Relaxed structures: V3Al

In V3Al, every Al atom was replaced by Ge, In, Sb or Pb. Each began in the structure of V3Al, and the atoms and the lattice relaxed within its symmetry.

V3Al (Cmcm), relaxed in MS-PBEl (VASP):
{"group": "Cmcm", "cell": {"a": 5.86, "b": 8.818, "c": 4.278}, "sites": [["Al", "4c", 0, 0.3567, 0.25], ["V", "4c", 0, 0.1334, 0.75], ["V", "8g", 0.2415, 0.1106, 0.25]]}

V3Al (Cmcm), relaxed in HISS+SOC (our DFT code):
{"group": "Cmcm", "cell": {"a": 5.894, "b": 8.724, "c": 4.172}, "sites": [["Al", "4c", 0, 0.3661, 0.25], ["V", "4c", 0, 0.1328, 0.75], ["V", "8g", 0.2305, 0.115, 0.25]]}

V3Al (Cmcm), relaxed in optB88-vdW (CP2K):
{"group": "Cmcm", "cell": {"a": 5.901, "b": 8.794, "c": 4.277}, "sites": [["Al", "4c", 0, 0.3593, 0.25], ["V", "4c", 0, 0.1338, 0.75], ["V", "8g", 0.2366, 0.11, 0.25]]}

V3Ge (Cmcm), relaxed in r2SCAN (our DFT code):
{"group": "Cmcm", "cell": {"a": 5.648, "b": 8.802, "c": 4.291}, "sites": [["Ge", "4c", 0, 0.3434, 0.25], ["V", "4c", 0, 0.1329, 0.75], ["V", "8g", 0.2488, 0.3982, 0.75]]}

V3Ge (Cmcm), relaxed in PBEsol (our DFT code):
{"group": "Cmcm", "cell": {"a": 5.626, "b": 8.726, "c": 4.265}, "sites": [["Ge", "4c", 0, 0.3434, 0.25], ["V", "4c", 0, 0.1324, 0.75], ["V", "8g", 0.2483, 0.3983, 0.75]]}

V3Ge (Cmcm), relaxed in HISS+SOC (our DFT code):
{"group": "Cmcm", "cell": {"a": 5.489, "b": 8.809, "c": 4.311}, "sites": [["Ge", "4c", 0, 0.3464, 0.25], ["V", "4c", 0, 0.1335, 0.75], ["V", "8g", 0.2485, 0.3949, 0.75]]}

V3In (Cmcm), relaxed in PBEsol (our DFT code):
{"group": "Cmcm", "cell": {"a": 6.173, "b": 8.996, "c": 4.298}, "sites": [["In", "4c", 0, 0.365, 0.25], ["V", "4c", 0, 0.127, 0.75], ["V", "8g", 0.2175, 0.1069, 0.25]]}

V3In (Cmcm), relaxed in HISS+SOC (our DFT code):
{"group": "Cmcm", "cell": {"a": 6.198, "b": 9.045, "c": 4.279}, "sites": [["In", "4c", 0, 0.3701, 0.25], ["V", "4c", 0, 0.1245, 0.75], ["V", "8g", 0.2121, 0.1106, 0.25]]}

V3Sb (Cmcm), relaxed in r2SCAN (our DFT code):
{"group": "Cmcm", "cell": {"a": 5.752, "b": 9.398, "c": 4.49}, "sites": [["Sb", "4c", 0, 0.3358, 0.25], ["V", "4c", 0, 0.1324, 0.75], ["V", "8g", 0.2363, 0.0822, 0.25]]}

V3Sb (Cmcm), relaxed in PBEsol (our DFT code):
{"group": "Cmcm", "cell": {"a": 5.778, "b": 9.244, "c": 4.433}, "sites": [["Sb", "4c", 0, 0.3374, 0.25], ["V", "4c", 0, 0.1304, 0.75], ["V", "8g", 0.2379, 0.0846, 0.25]]}

V3Sb (Cmcm), relaxed in HISS+SOC (our DFT code):
{"group": "Cmcm", "cell": {"a": 5.578, "b": 9.479, "c": 4.543}, "sites": [["Sb", "4c", 0, 0.3332, 0.25], ["V", "4c", 0, 0.1389, 0.75], ["V", "8g", 0.2295, 0.0772, 0.25]]}

V3Pb (Cmcm), relaxed in PBEsol (our DFT code):
{"group": "Cmcm", "cell": {"a": 5.997, "b": 9.468, "c": 4.4}, "sites": [["Pb", "4c", 0, 0.3379, 0.25], ["V", "4c", 0, 0.1238, 0.75], ["V", "8g", 0.229, 0.0844, 0.25]]}

V3Pb (Cmcm), relaxed in r2SCAN+rVV10 (our DFT code):
{"group": "Cmcm", "cell": {"a": 5.988, "b": 9.516, "c": 4.425}, "sites": [["Pb", "4c", 0, 0.338, 0.25], ["V", "4c", 0, 0.1256, 0.75], ["V", "8g", 0.2291, 0.0848, 0.25]]}

V3Pb (Cmcm), relaxed in MS-PBEl (VASP):
{"group": "Cmcm", "cell": {"a": 6.018, "b": 9.526, "c": 4.443}, "sites": [["Pb", "4c", 0, 0.341, 0.25], ["V", "4c", 0, 0.1274, 0.75], ["V", "8g", 0.2278, 0.0876, 0.25]]}

V3Pb (Cmcm), relaxed in HSE06 (our DFT code):
{"group": "Cmcm", "cell": {"a": 5.982, "b": 9.538, "c": 4.418}, "sites": [["Pb", "4c", 0, 0.3387, 0.25], ["V", "4c", 0, 0.1248, 0.75], ["V", "8g", 0.2245, 0.084, 0.25]]}

V3Pb (Cmcm), relaxed in HISS+SOC (our DFT code):
{"group": "Cmcm", "cell": {"a": 5.918, "b": 9.519, "c": 4.447}, "sites": [["Pb", "4c", 0, 0.338, 0.25], ["V", "4c", 0, 0.1253, 0.75], ["V", "8g", 0.2261, 0.0835, 0.25]]}

V3Pb (Cmcm), relaxed in optB88-vdW (CP2K):
{"group": "Cmcm", "cell": {"a": 6.165, "b": 9.823, "c": 4.459}, "sites": [["Pb", "4c", 0, 0.3346, 0.25], ["V", "4c", 0, 0.1194, 0.75], ["V", "8g", 0.2238, 0.0789, 0.25]]}

V3In (Cmcm), held on the lattice of V3Al, relaxed in r2SCAN (our DFT code):
{"group": "Cmcm", "cell": {"a": 5.847, "b": 8.787, "c": 4.265}, "sites": [["In", "4c", 0, 0.3639, 0.25], ["V", "4c", 0, 0.1305, 0.75], ["V", "8g", 0.2261, 0.1092, 0.25]]}

V3In (Cmcm), held on the lattice of V3Al, relaxed in PBEsol (our DFT code):
{"group": "Cmcm", "cell": {"a": 5.83, "b": 8.711, "c": 4.237}, "sites": [["In", "4c", 0, 0.3643, 0.25], ["V", "4c", 0, 0.1302, 0.75], ["V", "8g", 0.2256, 0.109, 0.25]]}

V3In (Cmcm), held on the lattice of V3Al, relaxed in HISS+SOC (our DFT code):
{"group": "Cmcm", "cell": {"a": 5.893, "b": 8.725, "c": 4.172}, "sites": [["In", "4c", 0, 0.3701, 0.25], ["V", "4c", 0, 0.129, 0.75], ["V", "8g", 0.2195, 0.1131, 0.25]]}
